Relaxed structures: HfZrNi4Si4

In HfZrNi4Si4, every Zr atom was replaced by Ti or V. Each began in the structure of HfZrNi4Si4, and the atoms and the lattice relaxed within its symmetry.

HfZrNi4Si4 (Cmmm), relaxed in r2SCAN (VASP):
{"group": "Cmmm", "cell": {"a": 5.288, "b": 9.617, "c": 5.287}, "sites": [["Hf", "2c", 0, 0.5, 0.5], ["Ni", "8m", 0.25, 0.25, 0.2508], ["Si", "4i", 0, 0.3797, 0], ["Si", "4j", 0, 0.12, 0.5], ["Zr", "2a", 0, 0, 0]]}

HfZrNi4Si4 (Cmmm), relaxed in vdW-DF3-opt2 (Quantum ESPRESSO):
{"group": "Cmmm", "cell": {"a": 5.298, "b": 9.634, "c": 5.297}, "sites": [["Hf", "2c", 0, 0.5, 0.5], ["Ni", "8m", 0.25, 0.25, 0.2507], ["Si", "4i", 0, 0.38, 0], ["Si", "4j", 0, 0.1197, 0.5], ["Zr", "2a", 0, 0, 0]]}

HfTiNi4Si4 (Cmmm), relaxed in PBEsol (VASP):
{"group": "Cmmm", "cell": {"a": 5.157, "b": 9.749, "c": 5.157}, "sites": [["Hf", "2c", 0, 0.5, 0.5], ["Ni", "8m", 0.25, 0.25, 0.2498], ["Si", "4i", 0, 0.3834, 0], ["Si", "4j", 0, 0.1168, 0.5], ["Ti", "2a", 0, 0, 0]]}

HfVNi4Si4 (Cmmm), relaxed in PBEsol (VASP):
{"group": "Cmmm", "cell": {"a": 5.083, "b": 9.864, "c": 5.076}, "sites": [["Hf", "2c", 0, 0.5, 0.5], ["Ni", "8m", 0.25, 0.25, 0.2493], ["Si", "4i", 0, 0.3849, 0], ["Si", "4j", 0, 0.1154, 0.5], ["V", "2a", 0, 0, 0]]}

HfVNi4Si4 (Cmmm), relaxed in vdW-DF3-opt2 (Quantum ESPRESSO):
{"group": "Cmmm", "cell": {"a": 5.114, "b": 9.888, "c": 5.107}, "sites": [["Hf", "2c", 0, 0.5, 0.5], ["Ni", "8m", 0.25, 0.25, 0.2493], ["Si", "4i", 0, 0.3848, 0], ["Si", "4j", 0, 0.1155, 0.5], ["V", "2a", 0, 0, 0]]}

HfVNi4Si4 (Cmmm), held on the lattice of HfZrNi4Si4, spin-polarized, relaxed in r2SCAN (VASP):
{"group": "Cmmm", "cell": {"a": 5.288, "b": 9.615, "c": 5.287}, "sites": [["Hf", "2c", 0, 0.5, 0.5], ["Ni", "8m", 0.25, 0.25, 0.2503], ["Si", "4i", 0, 0.3809, 0], ["Si", "4j", 0, 0.1195, 0.5], ["V", "2a", 0, 0, 0]]}

HfVNi4Si4 (Cmmm), held on the lattice of HfZrNi4Si4, spin-polarized, relaxed in PBEsol (VASP):
{"group": "Cmmm", "cell": {"a": 5.268, "b": 9.612, "c": 5.266}, "sites": [["Hf", "2c", 0, 0.5, 0.5], ["Ni", "8m", 0.25, 0.25, 0.2497], ["Si", "4i", 0, 0.381, 0], ["Si", "4j", 0, 0.1194, 0.5], ["V", "2a", 0, 0, 0]]}
